Relaxed structures from a DFT study of Ge (Fd-3m) with Bi on 3.12% of the Ge sites (1.4×10²¹ cm⁻³); periodic array of neutral dopants, at the undoped r2SCAN lattice

They can include metastable forms, forms that only their symmetry keeps from distorting, and reference structures, such as a clean host or a free molecule. Many lattices were held, and may come from another functional.

A doped cell (BiGe31), relaxed in r2SCAN on the undoped crystal's lattice:
{"group": "I-43m", "cell": {"a": 11.353}, "sites": [["Bi", "2a", 0, 0, 0], ["Ge", "6b", 0, 0, 0.5], ["Ge", "8c", 0.1371, 0.1371, 0.8629], ["Ge", "24g", 0.0012, 0.253, 0.253], ["Ge", "24g", 0.1236, 0.1236, 0.3754]]}
